Relaxed structures: La4Pb3

In La4Pb3, one Pb atom in 12 was replaced by Ga or Ag. All runs used one cell of 28 atoms, in which the atoms and the lattice relaxed.

La4Pb3 (I-43d), relaxed in r2SCAN (VASP):
{"group": "I-43d", "cell": {"a": 9.924}, "sites": [["La", "16c", 0.0682, 0.4318, 0.5682], ["Pb", "12b", 0, 0.25, 0.875]]}

La4Pb3 (I-43d), relaxed in rev-vdW-DF2 (CP2K):
{"group": "I-43d", "cell": {"a": 9.939}, "sites": [["La", "16c", 0.0695, 0.4305, 0.5695], ["Pb", "12b", 0, 0.25, 0.875]]}

Ga substituting for Pb in La4Pb3 (I-43d), 1 in 12, relaxed in r2SCAN (VASP):
{"group": "P-4", "cell": {"a": 9.882, "c": 9.906}, "sites": [["Ga", "1a", 0, 0, 0], ["La", "4h", 0.0661, 0.6898, 0.9454], ["La", "4h", 0.069, 0.8205, 0.3034], ["La", "4h", 0.1812, 0.4314, 0.5562], ["La", "4h", 0.3182, 0.4304, 0.1931], ["Pb", "1d", 0.5, 0.5, 0.5], ["Pb", "2g", 0, 0.5, 0.2496], ["Pb", "4h", 0.1244, 0.7505, 0.624], ["Pb", "4h", 0.2503, 0.3757, 0.8746]]}

Ga substituting for Pb in La4Pb3 (I-43d), 1 in 12, relaxed in PBEsol (VASP):
{"group": "P-4", "cell": {"a": 9.721, "c": 9.733}, "sites": [["Ga", "1a", 0, 0, 0], ["La", "4h", 0.0692, 0.6877, 0.9478], ["La", "4h", 0.0715, 0.823, 0.2999], ["La", "4h", 0.1788, 0.429, 0.5535], ["La", "4h", 0.3208, 0.4288, 0.1957], ["Pb", "1d", 0.5, 0.5, 0.5], ["Pb", "2g", 0, 0.5, 0.2489], ["Pb", "4h", 0.1248, 0.7507, 0.6233], ["Pb", "4h", 0.2496, 0.3769, 0.8748]]}

Ga substituting for Pb in La4Pb3 (I-43d), 1 in 12, relaxed in rev-vdW-DF2 (CP2K):
{"group": "P-4", "cell": {"a": 9.893, "c": 9.916}, "sites": [["Ga", "1a", 0, 0, 0], ["La", "4h", 0.0678, 0.6895, 0.9466], ["La", "4h", 0.0703, 0.8218, 0.3012], ["La", "4h", 0.18, 0.4301, 0.5548], ["La", "4h", 0.3197, 0.4297, 0.1945], ["Pb", "1d", 0.5, 0.5, 0.5], ["Pb", "2g", 0, 0.5, 0.2492], ["Pb", "4h", 0.1245, 0.7506, 0.6234], ["Pb", "4h", 0.2497, 0.3768, 0.8747]]}

Ag substituting for Pb in La4Pb3 (I-43d), 1 in 12, relaxed in r2SCAN (VASP):
{"group": "P-4", "cell": {"a": 9.866, "c": 9.948}, "sites": [["Ag", "1a", 0, 0, 0], ["La", "4h", 0.0687, 0.686, 0.9483], ["La", "4h", 0.0729, 0.8189, 0.3113], ["La", "4h", 0.181, 0.4331, 0.5575], ["La", "4h", 0.3177, 0.4304, 0.1938], ["Pb", "1d", 0.5, 0.5, 0.5], ["Pb", "2g", 0, 0.5, 0.252], ["Pb", "4h", 0.1248, 0.752, 0.6281], ["Pb", "4h", 0.2481, 0.375, 0.8758]]}

Ag substituting for Pb in La4Pb3 (I-43d), 1 in 12, relaxed in PBEsol (VASP):
{"group": "P-4", "cell": {"a": 9.715, "c": 9.751}, "sites": [["Ag", "1a", 0, 0, 0], ["La", "4h", 0.0713, 0.6829, 0.9513], ["La", "4h", 0.0763, 0.8212, 0.307], ["La", "4h", 0.1783, 0.4306, 0.5546], ["La", "4h", 0.3205, 0.4291, 0.1964], ["Pb", "1d", 0.5, 0.5, 0.5], ["Pb", "2g", 0, 0.5, 0.2523], ["Pb", "4h", 0.1251, 0.753, 0.6282], ["Pb", "4h", 0.2479, 0.3765, 0.8757]]}

Ag substituting for Pb in La4Pb3 (I-43d), 1 in 12, relaxed in rev-vdW-DF2 (CP2K):
{"group": "P-4", "cell": {"a": 9.893, "c": 9.929}, "sites": [["Ag", "1a", 0, 0, 0], ["La", "4h", 0.0697, 0.6833, 0.95], ["La", "4h", 0.0749, 0.8198, 0.3083], ["La", "4h", 0.1796, 0.4323, 0.5558], ["La", "4h", 0.3193, 0.4298, 0.1951], ["Pb", "1d", 0.5, 0.5, 0.5], ["Pb", "2g", 0, 0.5, 0.2528], ["Pb", "4h", 0.1245, 0.753, 0.6284], ["Pb", "4h", 0.2484, 0.3757, 0.8756]]}
